InGaAl4N2As4 (C2/m)

InGaAl4N2As4 was modelled from GaAl2PAs2 (Immm; itself made from AlAs by substitution) by replacing 50% of the Ga by In in an ordered pattern, then replacing P by N.

Method
Structure relaxed by r2SCAN in the program VASP. Relaxed separately: the machine-learned potential PET-OMat-S.

Computing times, on virtual CPUs of a shared Intel Xeon server
Method | k-points | One run
r2SCAN (VASP) | 6×6×6 | 3.7 min on 6 CPUs
mBEEF (VASP) | 6×6×6 | 11 min on 2 CPUs
HSE06 (VASP) | 6×6×6 | 53 min on 16 CPUs
PET-OMat-S | n/a | under 1 s on 1 CPU
One run is the wall time to compute the 12-atom cell from scratch, at fixed geometry with those k-points, plus any analysis of its bands, orbitals and charges, which differs between methods. HSE06 (VASP) takes its exact exchange from every second k-point along each axis.

The cell's proportions changed by 30% as it relaxed. The density of states is a broadened average over interpolated bands, and can be 20% or more from the value at the Fermi level itself.

Structure
Monoclinic, C2/m (No. 12), with a = 5.932 Å, b = 11.956 Å, c = 5.942 Å, β = 118.6°
Al 4h (0, 0.3840, 1/2), 4g (0, 0.1145, 0)
N 4i (0.248, 0, 0.251)
In 2c (0, 0, 1/2)
Ga 2b (0, 1/2, 0)
As 8j (0.239, 0.3157, 0.242)

Properties
Method | Formation energy (eV/atom) | Volume per atom (Å³) | Bulk modulus (GPa) | Density of states within 0.4 eV of E_F (states/eV per atom)
r2SCAN | −0.191 | 15.41 | n/a | 0.22
PET-OMat-S | −0.155 | 15.77 | 92 | n/a

It has no band gap in r2SCAN. It has none in HSE06 either.

Stability
At 0 K, PET-OMat-S finds it unstable, with imaginary vibration at the zone centre (down to 77i cm⁻¹).